Relaxed structures: Cu2CdGeS2Te2

One point defect at a time was put into Cu2CdGeS2Te2: Cd-on-Cu antisite; Ge-on-Te antisite; S interstitial. The perfect cell has 32 atoms. Its lattice was held, and the atoms relaxed.

A neutral Cd-on-Cu antisite in Cu2CdGeS2Te2 (Fmm2), 32-atom cell, relaxed in r2SCAN:
32
Lattice="0 -8.2855 0 -8.2411 4.1427 5.6145 -8.2411 -4.1427 -5.6145" pbc="T T T"
Te -8.244 -10.427 -4.11
Te -8.227 -6.125 -4.144
Ge -4.095 -8.276 -2.482
Ge -8.266 -4.152 -2.482
Ge -12.365 -8.309 -2.395
Cd -8.314 -8.258 -2.383
Cd -4.047 -4.17 -2.383
Cd -12.359 -4.021 -2.206
S -6.013 -8.153 -1.159
S -6.348 -4.275 -1.159
S -14.219 -8.274 -1.014
S -10.495 -8.299 -1.031
S -2.299 -8.259 -1.026
S -14.625 -4.154 -1.014
S -10.062 -4.169 -1.026
S -1.867 -4.129 -1.031
Cu -14.422 -2.071 -0.05
Cu -10.347 -2.101 -0.088
Cu -2.015 -2.041 -0.088
Cu -14.422 -6.214 0.005
Cu -10.298 -6.234 -0.008
Cu -6.181 -6.214 0.043
Cu -2.063 -6.195 -0.008
Cd -6.181 -2.071 0.137
Te -8.249 -6.302 1.521
Te -12.358 -6.144 1.505
Te -4.113 -6.127 1.521
Te -12.376 -2.16 1.471
Te -8.457 -2.057 1.684
Te -3.904 -2.085 1.684
Ge -8.237 0.024 3.22
Cd -8.244 -4.264 3.409

A neutral Cd-on-Cu antisite in Cu2CdGeS2Te2 (Fmm2), 32-atom cell, relaxed in PBEsol:
32
Lattice="0 -8.191 0 -8.1603 4.0955 5.5937 -8.1603 -4.0955 -5.5937" pbc="T T T"
Te -8.166 -10.292 -4.111
Te -8.141 -6.069 -4.136
Ge -4.061 -8.186 -2.472
Ge -8.18 -4.101 -2.472
Ge -12.252 -8.213 -2.392
Cd -8.232 -8.168 -2.367
Cd -4.008 -4.119 -2.367
Cd -12.233 -3.967 -2.198
S -5.978 -8.062 -1.136
S -6.262 -4.225 -1.136
S -14.103 -8.178 -0.992
S -10.38 -8.209 -1.017
S -2.262 -8.157 -1.002
S -14.459 -4.108 -0.992
S -9.979 -4.129 -1.002
S -1.86 -4.078 -1.017
Cu -10.259 -2.082 -0.099
Cu -14.281 -2.048 -0.058
Cu -1.982 -2.014 -0.099
Cu -10.199 -6.171 -0.019
Cu -14.281 -6.143 0.004
Cu -6.12 -6.143 0.038
Cu -2.042 -6.115 -0.019
Cd -6.12 -2.048 0.166
Te -8.171 -6.22 1.497
Te -12.235 -6.09 1.482
Te -4.07 -6.067 1.497
Te -12.26 -2.122 1.458
Te -8.401 -2.052 1.668
Te -3.84 -2.043 1.668
Ge -8.149 0.022 3.202
Cd -8.167 -4.224 3.395

A neutral Ge-on-Te antisite in Cu2CdGeS2Te2 (Fmm2), 32-atom cell, relaxed in r2SCAN:
32
Lattice="0 -8.2855 0 -8.2411 4.1427 5.6145 -8.2411 -4.1427 -5.6145" pbc="T T T"
Te -8.241 -10.461 -4.072
Te -8.474 -6.144 -4.101
Ge -4.121 -8.254 -2.469
Ge -12.362 -8.152 -2.514
Cd -12.362 -4.274 -2.374
Ge -8.285 -4.147 -2.41
Cd -8.268 -8.306 -2.298
Cd -4.121 -4.11 -2.315
S -5.937 -8.282 -1.065
S -2.304 -8.282 -1.065
S -6.404 -4.204 -1.052
S -1.838 -4.204 -1.052
S -14.191 -8.272 -1.037
S -10.533 -8.272 -1.037
S -14.659 -4.115 -0.993
S -10.064 -4.115 -0.993
Cu -5.903 -2.12 -0.061
Cu -2.338 -2.12 -0.061
Cu -14.43 -6.209 -0.012
Cu -10.294 -6.209 -0.012
Cu -6.145 -6.234 0.041
Cu -2.096 -6.234 0.041
Cu -14.519 -2.039 0.027
Cu -10.204 -2.039 0.027
Te -8.242 -6.318 1.542
Te -12.362 -6.105 1.518
Te -12.362 -2.118 1.498
Te -8.008 -2.001 1.513
Te -4.121 -6.126 1.612
Ge -4.121 -2.076 1.565
Ge -8.197 -0.005 3.204
Cd -8.215 -4.163 3.317

A neutral Ge-on-Te antisite in Cu2CdGeS2Te2 (Fmm2), 32-atom cell, relaxed in PBEsol:
32
Lattice="0 -8.191 0 -8.1603 4.0955 5.5937 -8.1603 -4.0955 -5.5937" pbc="T T T"
Te -8.159 -10.327 -4.072
Te -8.351 -6.094 -4.101
Ge -4.08 -8.159 -2.459
Ge -12.241 -8.031 -2.502
Cd -12.241 -4.259 -2.369
Ge -8.187 -4.107 -2.401
Cd -8.19 -8.214 -2.288
Cd -4.08 -4.063 -2.282
S -14.067 -8.182 -1.015
S -10.414 -8.182 -1.015
S -5.906 -8.175 -1.042
S -2.254 -8.175 -1.042
S -14.481 -4.079 -0.991
S -10.001 -4.079 -0.991
S -6.313 -4.139 -1
S -1.847 -4.139 -1
Cu -5.913 -2.065 -0.075
Cu -2.247 -2.065 -0.075
Cu -6.076 -6.162 0.046
Cu -2.084 -6.162 0.046
Cu -14.288 -6.139 -0.012
Cu -10.193 -6.139 -0.012
Cu -14.362 -2.031 0.021
Cu -10.119 -2.031 0.021
Te -8.162 -6.232 1.521
Te -12.241 -6.057 1.504
Te -12.241 -2.074 1.482
Ge -4.08 -2.057 1.473
Te -7.97 -1.999 1.493
Te -4.08 -6.072 1.604
Ge -8.134 -0.011 3.193
Cd -8.13 -4.118 3.306

A neutral S interstitial in Cu2CdGeS2Te2 (Fmm2), 32-atom cell, relaxed in r2SCAN:
33
Lattice="0 -8.2855 0 -8.2411 4.1427 5.6145 -8.2411 -4.1427 -5.6145" pbc="T T T"
Te -8.207 -6.077 -4.069
Te -8.316 -10.386 -4.003
Ge -12.561 -8.159 -2.489
Ge -4.093 -8.128 -2.469
Ge -8.33 -4.134 -2.42
Cd -8.342 -8.198 -2.256
Cd -12.538 -4.124 -2.324
Cd -4.177 -4.012 -2.251
S -10.748 -8.257 -1.162
S -5.926 -8.218 -1.179
S -10.214 -4.283 -1.127
S -6.479 -4.258 -1.072
S -14.31 -8.192 -0.975
S -2.4 -8.153 -0.915
S -1.942 -4.015 -0.87
S -14.658 -3.96 -0.819
Cu -10.41 -2.168 -0.313
Cu -6.146 -2.113 -0.339
Cu -10.432 -6.284 -0.041
Cu -6.255 -6.276 0.003
Cu -14.493 -6.114 0.069
Cu -2.154 -6.088 0.128
Cu -2.04 -1.916 0.087
Cu -14.279 -1.901 0.185
S -8.346 -1.488 0.216
Te -4.218 -2.069 1.414
Te -8.354 -6.475 1.513
Te -4.262 -6.068 1.575
Te -12.403 -6.026 1.568
Te -12.128 -1.986 1.55
Te -7.672 -2.144 2.388
Ge -8.3 0.088 3.47
Cd -8.466 -4.625 3.559

A neutral S interstitial in Cu2CdGeS2Te2 (Fmm2), 32-atom cell, relaxed in PBEsol:
33
Lattice="0 -8.191 0 -8.1603 4.0955 5.5937 -8.1603 -4.0955 -5.5937" pbc="T T T"
Te -8.107 -6.01 -4.083
Te -8.233 -10.253 -4.02
Ge -12.434 -8.062 -2.486
Ge -4.079 -8.012 -2.476
Ge -8.26 -4.079 -2.416
Cd -8.273 -8.1 -2.276
Cd -12.426 -4.09 -2.304
Cd -4.161 -3.952 -2.232
S -5.916 -8.137 -1.166
S -10.61 -8.179 -1.141
S -10.143 -4.234 -1.101
S -14.189 -8.092 -0.968
S -6.417 -4.207 -1.039
S -2.395 -8.03 -0.899
S -1.965 -3.963 -0.853
S -14.493 -3.906 -0.792
Cu -10.247 -2.143 -0.303
Cu -6.105 -2.09 -0.299
Cu -10.335 -6.221 -0.042
Cu -6.202 -6.213 -0.001
Cu -14.349 -6.042 0.04
Cu -1.987 -1.869 0.041
Cu -2.145 -6.003 0.129
Cu -14.11 -1.868 0.175
S -8.24 -1.411 0.279
Te -4.149 -2.027 1.379
Te -8.282 -6.441 1.483
Te -12.292 -5.963 1.547
Te -11.983 -1.922 1.524
Te -4.23 -6.021 1.564
Te -7.508 -2.191 2.416
Cd -8.429 -4.63 3.539
Ge -8.224 0.05 3.464
